Relaxed structures: Na2SO4

In Na2SO4, a fraction x of the S atoms was replaced by Se. Every composition used one cell of 14 atoms with 2 of these sites, and the atoms and the lattice relaxed.

Na2SeO4 (Fddd), relaxed in LDA (Quantum ESPRESSO):
{"group": "Fddd", "origin": 2, "cell": {"a": 5.988, "b": 9.909, "c": 12.39}, "sites": [["Na", "16f", 0.125, 0.3093, 0.125], ["O", "32h", 0.0324, 0.2738, 0.9486], ["Se", "8b", 0.125, 0.125, 0.625]]}
